PbHgSeTe (P3m1)

PbHgSeTe was built from CdHgSeTe (P3m1; itself made from CdSe by substitution) by replacing Cd by Pb.

How was it computed?
VASP relaxed the cell in PBE, with PBE PAW potentials (Se, Te, Hg, Pb_d), a 450 eV cutoff, Gaussian smearing of 0.02 eV. A copy was also relaxed with the machine-learned potential PET-OMat-S, r2SCAN (our DFT code) and WC (GPAW).

Computing times, on virtual CPUs of a shared Intel Xeon (Granite Rapids) server
Method | k-points | One run
PBE (VASP) | 7×7×4 | not given
WC (GPAW) | 7×7×4 | 72 s on 2 CPUs
r2SCAN (our DFT code) | 7×7×4 | not given
PET-OMat-S | n/a | under 1 s on 1 CPU
One run is the wall time to compute the 4-atom cell from scratch, at fixed geometry with those k-points, plus any analysis of its bands, orbitals and charges, which differs between methods.

A machine-learned potential finds that this structure, once disturbed, distorts and gains at least 42 meV per atom. Spin-orbit coupling is left out of the properties listed below, though the crystal holds Hg, Pb and Te.

Where are the atoms?
The crystal is trigonal (P3m1). Its primitive cell in extended XYZ format, in Å:
4
Lattice="4.7359 0 0 -2.368 4.1014 0 0 0 8.0729" pbc="T T T"
Se 0 0 6.894
Pb 2.368 1.367 7.972
Te 2.368 1.367 3.231
Hg 0 0 4.119

Hg has 1 Se at 2.78 and 3 Te at 2.87 Å.

What does the calculation predict?
Property | Method and value
Band gap (eV) | PBE gives 0.00, r2SCAN gives 0.41, WC gives 0.00
Formation energy (eV/atom) | PBE gives −0.248, PET-OMat-S gives −0.261, WC gives −0.182
Volume per atom (Å³) | PBE gives 39.20, PET-OMat-S gives 39.27, r2SCAN gives 38.03, WC gives 36.92
Bulk modulus (GPa) | PET-OMat-S gives 30
Highest TO phonon at Γ (cm⁻¹) | PBE gives 138, PET-OMat-S gives 135, r2SCAN gives 150

It has no band gap in PBE.

What is known of its stability?
At 0 K, local-orbital PBE+D3(BJ) in the program SIESTA finds a vibration that is very soft or unstable.